Relaxed structures: InCuO

In InCuO, every Cu atom was replaced by Li, Na or Ag. Each began in the structure of InCuO, and the atoms and the lattice relaxed within its symmetry.

InCuO (P-42m), unstable to distortion according to a learned potential, relaxed in PBEsol:
{"group": "P-42m", "cell": {"a": 4.28, "c": 11.047}, "sites": [["Cu", "4n", 0.2408, 0.2408, 0.9143], ["In", "4n", 0.2463, 0.2463, 0.3494], ["O", "1b", 0.5, 0.5, 0.5], ["O", "1d", 0.5, 0.5, 0], ["O", "2g", 0, 0, 0.1809]]}

InLiO (P-42m), unstable to distortion according to a learned potential, relaxed in PBEsol:
{"group": "P-42m", "cell": {"a": 4.802, "c": 8.518}, "sites": [["In", "4n", 0.222, 0.222, 0.3649], ["Li", "4n", 0.2541, 0.2541, 0.9136], ["O", "1b", 0.5, 0.5, 0.5], ["O", "1d", 0.5, 0.5, 0], ["O", "2g", 0, 0, 0.1706]]}

InAgO (P-42m), unstable to distortion according to a learned potential, relaxed in PBEsol:
{"group": "P-42m", "cell": {"a": 5.164, "c": 8.851}, "sites": [["Ag", "4n", 0.2481, 0.2481, 0.8954], ["In", "4n", 0.2279, 0.2279, 0.3874], ["O", "1b", 0.5, 0.5, 0.5], ["O", "1d", 0.5, 0.5, 0], ["O", "2g", 0, 0, 0.2134]]}
